Crystal record: Ir3Co4Rh (P4mm)

Ir3Co4Rh was modelled from Ir3Co4Pt (P4mm; itself made from Ir by substitution) by replacing Pt by Rh.

How was it computed?
PBEsol: plane-wave DFT (VASP), gave the structure
MACE-MPA-0: machine-learned potential, relaxed for itself

Computing times, on virtual CPUs of a shared Intel Xeon server
Method | k-points | One run
PBEsol (VASP) | 14×14×3 | not given
r2SCAN (VASP) | 14×14×3 | not given
MACE-MPA-0 | n/a | under 1 s on 1 CPU
PBEsol+DMFT (w2dynamics) | 16×16×4 | 15 min on 16 CPUs
One run is the wall time to compute the 8-atom cell from scratch, at fixed geometry with those k-points, plus any analysis of its bands, orbitals and charges, which differs between methods. DMFT's k-points and times are for primitive cells, which can have fewer atoms, and one run covers its bands and all the iterations of its loop.

The anisotropy is the energy with the spins across an axis, as a mean over such directions, less that with them along it. Here that axis is the crystal's main axis of symmetry. It is the spin-orbit part alone, with no dipolar or shape energy, for a perfectly ordered crystal at 0 K, from the magnetic force theorem on a finer k-mesh than the one listed (in the first method, 25×25×5). In tests on 17 metals, PBEsol gave the measured sign for 16, but came within a factor of two for only 10. The spins were started parallel, and another order may lie lower. A review of the runs doubts the magnetocrystalline anisotropy (positive for an easy axis) from PBEsol (VASP), as the k-mesh, or the interpolation on it, may be too coarse.

Where are the atoms?
The crystal is tetragonal (P4mm). Its primitive cell in fractional coordinates:
a, b, c = 2.633, 2.633, 14.078 Å; α, β, γ = 90°, 90°, 90°
Co 0.5 0.5 0.1359
Co 0 0 0.2468
Co 0.5 0.5 0.3582
Co 0.5 0.5 0.8842
Ir 0 0 0.0098
Ir 0 0 0.484
Ir 0 0 0.7598
Rh 0.5 0.5 0.6214

What is known of its stability?
At 0 K, MACE-MPA-0 finds no imaginary vibration at the zone centre. In PBEsol it is unstable against its elements.

What does the calculation predict?
Formation energy (eV/atom): PBEsol gives 0.047, MACE-MPA-0 gives 0.050
Spin moment per atom (μB): PBEsol gives 0.71
Volume per atom (Å³): PBEsol gives 12.20, MACE-MPA-0 gives 12.80
Magnetocrystalline anisotropy (positive for an easy axis), in meV/atom: PBEsol gives −0.264

It has no band gap in PBEsol, and the states at the Fermi level are mainly Co d and Ir d. In GPAW, PBEsol gives a magnetocrystalline anisotropy (positive for an easy axis) of −0.341 meV/atom. With levels on about a quarter more k-points along each axis than its usual fine mesh, PBEsol gives a magnetocrystalline anisotropy (positive for an easy axis) of −0.301 meV/atom. r2SCAN in the program VASP disagrees on the spin moment per atom, giving 1.14 μB. Dynamical mean-field theory (PBEsol+DMFT in w2dynamics; U = 7.3 eV and J = 0.88 eV on Co d; U = 4.5 eV and J = 0.67 eV on Rh d) describes the paramagnet at 600 K. Such results depend on U and J. The paramagnet is a metal whose quasiparticles are damped, so its mass enhancement is rough. It has a mass enhancement of 2.1 and unscreened d moments of up to 1.1 μB.